Relaxed structures: TiTa2C2

Films of TiTa2C2 with (110) faces were cut to different thicknesses. Each has the bulk's composition, and bare surfaces. Indices refer to the conventional cell of the ordered crystal (C2/c). The in-plane lattice was held at the bulk's, and all atoms relaxed.

TiTa2C2 (C2/c), relaxed in PBEsol:
{"group": "C2/c", "cell": {"a": 5.329, "b": 9.276, "c": 5.344, "beta": 109.43}, "sites": [["C", "8f", 0.2471, 0.0826, 0.5015], ["Ta", "4e", 0, 0.248, 0.25], ["Ta", "4e", 0, 0.4279, 0.75], ["Ti", "4e", 0, 0.071, 0.75]]}

The (110) surface of TiTa2C2 (C2/c), 4.4 Å film, relaxed in r2SCAN:
10
Lattice="5.3835 -0.0054 0 -0.8983 5.3008 0 0 0 16.7822" pbc="T T F"
Ta 0.46 0.822 6.63
C 1.103 2.711 6.859
C 4.032 1.1 7.613
Ta 1.845 4.576 7.65
Ti -0.465 2.921 8.308
Ti 2.272 1.889 8.475
Ta -0.038 0.234 9.133
C 3.158 3.704 9.17
C 0.704 2.099 9.923
Ta 1.347 3.987 10.152

The (110) surface of TiTa2C2 (C2/c), 4.4 Å film, relaxed in PBEsol:
10
Lattice="5.3438 0 0 -0.8864 5.2751 0 0 0 16.7822" pbc="T T F"
Ta 0.462 0.807 6.635
C 1.098 2.697 6.866
C 4.002 1.102 7.607
Ta 1.844 4.557 7.652
Ti -0.458 2.906 8.305
Ti 2.256 1.882 8.477
Ta 5.298 0.232 9.13
C 3.14 3.686 9.175
C 0.701 2.091 9.916
Ta 1.336 3.982 10.147

The (110) surface of TiTa2C2 (C2/c), 8.8 Å film, relaxed in r2SCAN:
20
Lattice="5.3835 -0.0054 0 -0.8983 5.3008 0 0 0 21.2014" pbc="T T F"
Ta 0.558 0.624 6.84
C 1.212 2.576 6.887
Ta 2.345 4.389 7.382
C 4.074 1.11 7.568
Ti -0.468 3.004 8.054
Ti 2.244 1.738 8.599
C 3.149 3.683 9.127
Ta 4.945 0.408 9.531
C 0.47 2.336 9.862
Ta 1.357 4.178 10.285
Ta 4.045 3.033 10.917
C -0.451 4.881 11.339
Ta 1.355 1.503 11.671
C 2.254 3.529 12.074
Ti 4.057 0.173 12.603
Ti 0.487 4.213 13.147
C 2.226 0.801 13.634
Ta 3.057 2.822 13.82
C 4.19 4.635 14.314
Ta 0.359 1.292 14.361

The (110) surface of TiTa2C2 (C2/c), 8.8 Å film, relaxed in PBEsol:
20
Lattice="5.3438 0 0 -0.8864 5.2751 0 0 0 21.2014" pbc="T T F"
Ta 0.561 0.604 6.875
C 1.214 2.547 6.915
Ta 2.32 4.373 7.4
C 4.039 1.108 7.578
Ti -0.46 2.986 8.073
Ti 2.235 1.747 8.625
C 3.134 3.66 9.134
Ta 4.901 0.403 9.539
C 0.471 2.321 9.86
Ta 1.348 4.17 10.278
Ta 4.022 3.013 10.924
C -0.445 4.862 11.341
Ta 1.355 1.505 11.663
C 2.236 3.523 12.067
Ti 4.021 0.161 12.576
Ti 0.486 4.197 13.128
C 2.217 0.8 13.623
Ta 3.05 2.81 13.801
Ta 0.351 1.304 14.327
C 4.156 4.636 14.286

The (110) surface of TiTa2C2 (C2/c), 13.3 Å film, relaxed in r2SCAN:
30
Lattice="5.3835 -0.0054 0 -0.8983 5.3008 0 0 0 25.6205" pbc="T T F"
Ta 0.536 0.614 6.838
C 1.201 2.564 6.881
Ta 2.325 4.396 7.365
C 4.058 1.111 7.565
Ti -0.485 3.009 8.036
Ti 2.225 1.753 8.591
C 3.137 3.682 9.111
Ta 4.938 0.407 9.524
C 0.465 2.332 9.854
Ta 1.331 4.166 10.261
Ta 4.018 3.013 10.894
C -0.452 4.889 11.343
Ta 1.358 1.531 11.712
C 2.237 3.537 12.078
Ti 4.053 0.091 12.501
Ti 0.459 4.227 13.119
C 2.275 0.781 13.543
Ta 3.154 2.787 13.908
C 4.066 4.73 14.278
Ta 0.494 1.305 14.726
Ta 3.182 0.152 15.359
C 4.047 1.986 15.766
Ta -0.425 3.911 16.096
C 1.375 0.636 16.51
Ti 2.288 2.565 17.03
Ti 4.997 1.309 17.585
C 0.454 3.207 18.055
Ta 1.289 5.223 18.255
C 3.311 1.754 18.739
Ta 3.976 3.704 18.782

The (110) surface of TiTa2C2 (C2/c), 13.3 Å film, relaxed in PBEsol:
30
Lattice="5.3438 0 0 -0.8864 5.2751 0 0 0 25.6205" pbc="T T F"
Ta 0.536 0.591 6.888
C 1.2 2.535 6.922
Ta 2.299 4.376 7.393
C 4.019 1.107 7.587
Ti -0.48 2.989 8.068
Ti 2.212 1.759 8.63
C 3.117 3.661 9.13
Ta 4.888 0.404 9.544
C 0.462 2.318 9.865
Ta 1.32 4.159 10.271
Ta 3.991 2.998 10.912
C -0.449 4.868 11.355
Ta 1.346 1.53 11.717
C 2.22 3.525 12.084
Ti 4.021 0.093 12.503
Ti 0.462 4.209 13.117
C 2.263 0.778 13.536
Ta 3.138 2.772 13.903
C 4.046 4.709 14.265
Ta 0.492 1.304 14.708
Ta 3.163 0.144 15.35
C 4.021 1.984 15.755
Ta -0.405 3.898 16.076
C 1.366 0.642 16.491
Ti 2.271 2.543 16.99
Ti 4.963 1.314 17.552
C 0.465 3.195 18.034
Ta 1.298 5.201 18.227
C 3.283 1.767 18.699
Ta 3.947 3.712 18.732

The (110) surface of TiTa2C2 (C2/c), 17.7 Å film, relaxed in r2SCAN:
40
Lattice="5.3835 -0.0054 0 -0.8983 5.3008 0 0 0 30.0396" pbc="T T F"
Ta 0.551 0.618 6.826
C 1.219 2.568 6.872
Ta 2.342 4.399 7.357
C 4.075 1.114 7.554
Ti -0.467 3.013 8.025
Ti 2.242 1.756 8.581
C 3.155 3.684 9.102
Ta 4.954 0.408 9.512
C 0.482 2.334 9.842
Ta 1.349 4.168 10.253
Ta 4.039 3.014 10.885
C -0.435 4.887 11.331
Ta 1.378 1.529 11.7
C 2.249 3.532 12.066
Ti 4.067 0.092 12.488
Ti 0.474 4.224 13.116
C 2.276 0.779 13.532
Ta 3.167 2.778 13.9
C 4.069 4.726 14.267
Ta 0.469 1.303 14.698
Ta 3.153 0.121 15.341
C 4.038 1.994 15.773
Ta -0.443 3.947 16.139
C 1.346 0.645 16.507
Ti 2.25 2.501 16.924
Ti 4.938 1.327 17.551
C 0.475 3.193 17.974
Ta 1.346 5.197 18.34
C 3.159 1.838 18.709
Ta 4.068 3.706 19.154
Ta 1.375 2.557 19.786
C 2.242 4.391 20.198
Ta 4.052 1.011 20.527
C -0.431 3.041 20.937
Ti 0.482 4.97 21.458
Ti 3.191 3.712 22.015
C 4.931 0.305 22.486
Ta 0.382 2.326 22.682
Ta 3.071 0.807 23.214
C 1.505 4.157 23.168

The (110) surface of TiTa2C2 (C2/c), 17.7 Å film, relaxed in PBEsol:
40
Lattice="5.3438 0 0 -0.8864 5.2751 0 0 0 30.0396" pbc="T T F"
Ta 0.543 0.596 6.886
C 1.208 2.54 6.923
Ta 2.306 4.381 7.397
C 4.027 1.112 7.587
Ti -0.47 2.993 8.069
Ti 2.22 1.762 8.631
C 3.126 3.665 9.132
Ta 4.896 0.406 9.543
C 0.469 2.321 9.865
Ta 1.328 4.163 10.273
Ta 4.002 3.001 10.914
C -0.441 4.868 11.355
Ta 1.357 1.531 11.715
C 2.223 3.523 12.084
Ti 4.026 0.095 12.502
Ti 0.467 4.208 13.123
C 2.256 0.779 13.537
Ta 3.141 2.767 13.907
C 4.043 4.706 14.269
Ta 0.465 1.301 14.699
Ta 3.132 0.121 15.341
C 4.011 1.991 15.771
Ta -0.43 3.93 16.133
C 1.341 0.643 16.503
Ti 2.244 2.488 16.916
Ti 4.915 1.326 17.538
C 0.487 3.173 17.955
Ta 1.354 5.166 18.325
C 3.152 1.828 18.684
Ta 4.053 3.695 19.125
Ta 1.382 2.534 19.767
C 2.241 4.375 20.175
Ta 4.044 1.016 20.497
C -0.416 3.032 20.907
Ti 0.49 4.934 21.408
Ti 3.181 3.703 21.971
C 4.914 0.31 22.453
Ta 0.405 2.316 22.643
C 1.502 4.156 23.116
Ta 3.054 0.825 23.154
